TaCrN (P4/nmm)

This crystal was built from TaMoN (P4/nmm) by replacing Mo by Cr.

How was it computed?
We optimised the atoms and lattice with plane-wave r2SCAN in our DFT code, keeping the symmetry. For comparison we relaxed it with the hybrid HSE06 (our DFT code), PBEsol (our DFT code) and the hybrid HISS+SOC (our DFT code).

Computing times, on virtual CPUs of a shared AMD EPYC server
Method | k-points | One run
r2SCAN (our DFT code) | 12×12×5 | 28 s on 1 CPU
PBEsol (our DFT code) | 12×12×5 | 18 s on 1 CPU
r2SCAN-L (VASP) | 12×12×5 | not given
TPSS (VASP) | 12×12×5 | not given
HISS+SOC (our DFT code) | 10×10×4 | 4.4 min on 8 CPUs
HSE06 (our DFT code) | 10×10×4 | 47 s on 2 CPUs
One run is the wall time to compute the 6-atom cell from scratch, at fixed geometry with those k-points, plus any analysis of its bands, orbitals and charges, which differs between methods.

The properties listed below are for a state with no moment on Cr. HSE06 tends to make a metal's bands too wide and its moments too large, so a GGA is often nearer to measurement. HISS+SOC tends to make a metal's bands too wide and its moments too large, so a GGA is often nearer to measurement. HISS is a doubly range-separated hybrid on PBE, with exact exchange only at middle range. The density of states is a broadened average over interpolated bands, and can be 20% or more from the value at the Fermi level itself.

Where are the atoms?
Tetragonal, P4/nmm (No. 129, origin choice 1), with a = 2.995 Å, c = 7.376 Å
N 2c (0, 1/2, 0.133)
Cr 2c (0, 1/2, 0.415)
Ta 2c (1/2, 0, 0.181)

What does the calculation predict?
Property | r2SCAN | HSE06 | PBEsol | HISS+SOC
Formation energy (eV/atom) | −0.817 | −0.547 | −0.896 | n/a
Volume per atom (Å³) | 11.02 | 10.89 | 10.87 | 10.80
Bulk modulus (GPa) | n/a | 333 | 324 | n/a
Density of states at E_F (states/eV per atom) | 0.35 | 0.27 | 0.35 | 0.27
Shear modulus (GPa) | n/a | 206 | 187 | n/a
Debye temperature from elasticity (K) | n/a | 604 | 576 | n/a
Highest phonon at Γ (cm⁻¹) | 588 | 611 | 592 | n/a

It has no band gap in r2SCAN, and the states at the Fermi level are mainly Cr d and Ta d. It has none in HISS+SOC or HSE06 either. The machine-learned potential MACE-MPA-0 disagrees on the shear modulus, giving 123 GPa.

What is known of its stability?
At 0 K, r2SCAN finds no imaginary vibration at the zone centre.